Orthorhombic Cd6Te5S from first principles

Cd6Te5S was built from CdTe (P3121) by replacing 16.7% of the Te by S in an ordered pattern.

We optimised the atoms and lattice with plane-wave PBEsol in our DFT code, keeping the symmetry. We then ran the hybrid HSE06 (our DFT code) on the result. For comparison we relaxed it with the machine-learned potential PET-OMat-S.

Computing times, on virtual CPUs of a shared AMD EPYC server
Method | k-points | One run
PBEsol (our DFT code) | 6×6×6 | 3 min on 1 CPU
r2SCAN (our DFT code) | 6×6×6 | 74 s on 2 CPUs
TASK (VASP) | 6×6×6 | not given
HSE06 (our DFT code) | 4×4×4 | 75 s on 6 CPUs
HSEsol (our DFT code) | 4×4×4 | 78 s on 6 CPUs
PET-OMat-S | n/a | under 1 s on 1 CPU
One run is the wall time to compute the 12-atom cell from scratch, at fixed geometry with those k-points, plus any analysis of its bands, orbitals and charges, which differs between methods.

Spin-orbit coupling is left out of the properties listed below, though the crystal holds Te. The formation energy's elemental references include the S8 molecule.

data_Cd6Te5S
_symmetry_space_group_name_H-M 'I222'
_symmetry_Int_Tables_number 23
_cell_length_a 4.504
_cell_length_b 7.618
_cell_length_c 20.156
_cell_angle_alpha 90
_cell_angle_beta 90
_cell_angle_gamma 90
loop_
_atom_site_label
_atom_site_fract_x
_atom_site_fract_y
_atom_site_fract_z
Cd1 0.5 0 0.2454
Cd2 0.2311 0.2677 0.0781
S1 0 0.5 0
Te1 0.5 0 0
Te2 0.2367 0.2368 0.3365

Property | Method and value
Band gap (eV) | PBEsol gives 0.07, HSE06 gives 0.96
Formation energy (eV/atom) | PBEsol gives −0.330, PET-OMat-S gives −0.380
Volume per atom (Å³) | PBEsol gives 28.82, PET-OMat-S gives 30.69
Bulk modulus (GPa) | PET-OMat-S gives 42
Shear modulus (GPa) | PET-OMat-S gives 16
Debye temperature from elasticity (K) | PET-OMat-S gives 174

TASK in the program VASP disagrees on the band gap, giving 1.25 eV.

At 0 K, r2SCAN in our DFT code finds no imaginary vibration at the zone centre, though PET-OMat-S finds a vibration that is very soft or unstable. Its PBEsol energy of mixing from CdTe and CdS in the P3121 structure is +14 meV/atom.